Sn5CdSe6 (P4mm)

This crystal was built from Sn5ZnO6 (P4mm; itself made from SnO by substitution) by replacing Zn by Mg, then replacing O by Se, then replacing Mg by Cd.

Method
The geometry is from r2SCAN+rVV10 (VASP, 500 eV cutoff) under symmetry constraints. Single-point runs followed with LDA (GPAW). Values from rev-vdW-DF2 (VASP) follow a separate relaxation.

Computing times, on virtual CPUs of a shared AMD EPYC server
Method | k-points | One run
r2SCAN+rVV10 (VASP) | 6×6×3 | not given
rev-vdW-DF2 (VASP) | 6×6×3 | not given
LDA (GPAW) | 6×6×3 | 2.9 min on 4 CPUs
SCAN (VASP) | 6×6×3 | not given
One run is the wall time to compute the 12-atom cell from scratch, at fixed geometry with those k-points, plus any analysis of its bands, orbitals and charges, which differs between methods.

A machine-learned potential finds that this structure, once disturbed, distorts and gains at least 152 meV per atom. The density of states is a broadened average over interpolated bands, and can be 20% or more from the value at the Fermi level itself.

Structure
The crystal is tetragonal (P4mm). Its primitive cell in extended XYZ format, in Å:
12
Lattice="-5.1475 0 0 0 -5.1475 0 0 0 12.453" pbc="T T T"
Se -2.574 0 12.297
Se 0 -2.574 12.297
Se -2.574 0 4.115
Se 0 -2.574 4.115
Se -2.574 0 8.352
Se 0 -2.574 8.352
Cd -2.574 -2.574 11.513
Sn 0 0 1.143
Sn -2.574 -2.574 2.878
Sn 0 0 5.373
Sn -2.574 -2.574 7.096
Sn 0 0 9.64

Properties
Formation energy (eV/atom): r2SCAN+rVV10 gives −0.307, rev-vdW-DF2 gives −0.302
Volume per atom (Å³): r2SCAN+rVV10 gives 27.50, rev-vdW-DF2 gives 27.09
Density of states within 0.4 eV of E_F (states/eV per atom): r2SCAN+rVV10 gives 0.22, rev-vdW-DF2 gives 0.31, LDA gives 0.31

It has no band gap in r2SCAN+rVV10, and the states at the Fermi level are mainly Se p. With 8×8×4 k-points in place of 6×6×3, r2SCAN+rVV10 gives a density of states within 0.4 eV of E_F of 0.19 states/eV per atom.